Relaxed structures: Ge5C7

Hydrostatic pressure was applied to Ge5C7. The atoms and the lattice relaxed at each pressure.

Ge5C7 (Cm), at 2 GPa, relaxed in r2SCAN:
{"group": "Cm", "cell": {"a": 13.315, "b": 2.858, "c": 7.712, "beta": 100.82}, "sites": [["C", "2a", 0.1539, 0.5, 0.2986], ["C", "2a", 0.2111, 0, 0.2903], ["C", "2a", 0.3068, 0, 0.2599], ["C", "2a", 0.4022, 0, 0.6841], ["C", "2a", 0.4288, 0.5, 0.6251], ["C", "2a", 0.4515, 0.5, 0.0478], ["C", "2a", 0.4914, 0.5, 0.4862], ["Ge", "2a", 0.0556, 0.5, 0.0578], ["Ge", "2a", 0.0864, 0.5, 0.5076], ["Ge", "2a", 0.1727, 0.5, 0.8314], ["Ge", "2a", 0.3446, 0, 0.8975], ["Ge", "2a", 0.3949, 0.5, 0.2636]]}

Ge5C7 (Cm), at 2 GPa, relaxed in PBEsol:
{"group": "Cm", "cell": {"a": 13.408, "b": 2.828, "c": 7.73, "beta": 101.03}, "sites": [["C", "2a", 0.1536, 0.5, 0.2979], ["C", "2a", 0.2091, 0, 0.2889], ["C", "2a", 0.3045, 0, 0.2575], ["C", "2a", 0.4058, 0, 0.6871], ["C", "2a", 0.4306, 0.5, 0.6274], ["C", "2a", 0.4495, 0.5, 0.0478], ["C", "2a", 0.4903, 0.5, 0.4854], ["Ge", "2a", 0.0557, 0.5, 0.0569], ["Ge", "2a", 0.0871, 0.5, 0.5062], ["Ge", "2a", 0.1717, 0.5, 0.8306], ["Ge", "2a", 0.3477, 0, 0.9003], ["Ge", "2a", 0.3945, 0.5, 0.264]]}

Ge5C7 (Cm), at 4 GPa, relaxed in r2SCAN:
{"group": "Cm", "cell": {"a": 13.235, "b": 2.852, "c": 7.653, "beta": 101.12}, "sites": [["C", "2a", 0.1546, 0.5, 0.3005], ["C", "2a", 0.2117, 0, 0.2912], ["C", "2a", 0.307, 0, 0.2571], ["C", "2a", 0.4003, 0, 0.6825], ["C", "2a", 0.4277, 0.5, 0.6245], ["C", "2a", 0.452, 0.5, 0.0464], ["C", "2a", 0.4918, 0.5, 0.4873], ["Ge", "2a", 0.056, 0.5, 0.0577], ["Ge", "2a", 0.0871, 0.5, 0.51], ["Ge", "2a", 0.1733, 0.5, 0.8333], ["Ge", "2a", 0.343, 0, 0.8968], ["Ge", "2a", 0.3955, 0.5, 0.2625]]}

Ge5C7 (Cm), at 4 GPa, relaxed in PBEsol:
{"group": "Cm", "cell": {"a": 13.277, "b": 2.828, "c": 7.654, "beta": 101.4}, "sites": [["C", "2a", 0.1546, 0.5, 0.3006], ["C", "2a", 0.2101, 0, 0.2902], ["C", "2a", 0.3052, 0, 0.2539], ["C", "2a", 0.4025, 0, 0.6843], ["C", "2a", 0.4286, 0.5, 0.6263], ["C", "2a", 0.4504, 0.5, 0.0454], ["C", "2a", 0.4911, 0.5, 0.4874], ["Ge", "2a", 0.0562, 0.5, 0.0568], ["Ge", "2a", 0.0881, 0.5, 0.51], ["Ge", "2a", 0.173, 0.5, 0.8339], ["Ge", "2a", 0.3447, 0, 0.8988], ["Ge", "2a", 0.3956, 0.5, 0.2625]]}

Ge5C7 (Cm), at 6 GPa, relaxed in r2SCAN:
{"group": "Cm", "cell": {"a": 13.173, "b": 2.843, "c": 7.608, "beta": 101.39}, "sites": [["C", "2a", 0.1551, 0.5, 0.302], ["C", "2a", 0.212, 0, 0.2919], ["C", "2a", 0.307, 0, 0.2546], ["C", "2a", 0.399, 0, 0.6813], ["C", "2a", 0.4269, 0.5, 0.6241], ["C", "2a", 0.4522, 0.5, 0.0453], ["C", "2a", 0.4921, 0.5, 0.488], ["Ge", "2a", 0.0564, 0.5, 0.0576], ["Ge", "2a", 0.0878, 0.5, 0.5119], ["Ge", "2a", 0.1734, 0.5, 0.8349], ["Ge", "2a", 0.3422, 0, 0.8966], ["Ge", "2a", 0.396, 0.5, 0.2618]]}

Ge5C7 (Cm), at 6 GPa, relaxed in PBEsol:
{"group": "Cm", "cell": {"a": 13.193, "b": 2.824, "c": 7.596, "beta": 101.72}, "sites": [["C", "2a", 0.1554, 0.5, 0.3026], ["C", "2a", 0.2107, 0, 0.2911], ["C", "2a", 0.3054, 0, 0.2508], ["C", "2a", 0.4004, 0, 0.6824], ["C", "2a", 0.4274, 0.5, 0.6256], ["C", "2a", 0.4509, 0.5, 0.0439], ["C", "2a", 0.4916, 0.5, 0.4886], ["Ge", "2a", 0.0566, 0.5, 0.0568], ["Ge", "2a", 0.0888, 0.5, 0.5125], ["Ge", "2a", 0.1735, 0.5, 0.8361], ["Ge", "2a", 0.343, 0, 0.898], ["Ge", "2a", 0.3963, 0.5, 0.2615]]}
